Computed properties of Mg3PdCu (Cmcm)

The starting structure is a calculated one from the Alexandria database (agm005826910).

How was it computed?
Structure relaxed by r2SCAN in our DFT code. Relaxed separately: PBEsol (our DFT code) and the machine-learned potential PET-OMat-S.

Computing times, on virtual CPUs of a shared AMD EPYC server
Method | k-points | One run
r2SCAN (our DFT code) | 7×7×7 | 72 s on 1 CPU
r2SCAN (VASP) | 7×7×7 | not given
PBEsol (our DFT code) | 7×7×7 | 49 s on 1 CPU
MS-PBEl (VASP) | 7×7×7 | not given
r2SCAN (our DFT code, second run) | 7×7×7 | 55 s on 1 CPU
HSE06 (our DFT code) | 7×7×7 | 45 s on 12 CPUs
PET-OMat-S | n/a | under 1 s on 1 CPU
One run is the wall time to compute the 10-atom cell from scratch, at fixed geometry with those k-points, plus any analysis of its bands, orbitals and charges, which differs between methods.

The density of states is a broadened average over interpolated bands, and can be 20% or more from the value at the Fermi level itself.

Where are the atoms?
The crystal is orthorhombic (Cmcm). Its primitive cell in POSCAR format:
Mg3PdCu
1.0
0 0 4.474
4.4762 0 0
2.2381 8.4038 0
Mg Cu Pd
6 2 2
Direct
0.75 0.9342 0.1317
0.25 0.0658 0.8683
0.75 0.7503 0.4994
0.25 0.2497 0.5006
0.75 0.567 0.8661
0.25 0.433 0.1339
0.75 0.3415 0.317
0.25 0.6585 0.683
0.75 0.1559 0.6881
0.25 0.8441 0.3119

What does the calculation predict?
Property | r2SCAN | PBEsol | PET-OMat-S
Formation energy (eV/atom) | −0.327 | −0.314 | −0.341
Volume per atom (Å³) | 16.83 | 16.68 | 17.15
Bulk modulus (GPa) | n/a | 67 | 61
Density of states at E_F (states/eV per atom) | 0.32 | 0.34 | n/a
Shear modulus (GPa) | n/a | 31 | 27
Debye temperature from elasticity (K) | n/a | 331 | 308
Highest phonon at Γ (cm⁻¹) | n/a | 288 | 273

It has no band gap in r2SCAN. It has none in HSE06 either. The force field EAM has no result, as it relaxes the parent to another structure.

What is known of its stability?
At 0 K, PBEsol finds no imaginary vibration at the zone centre.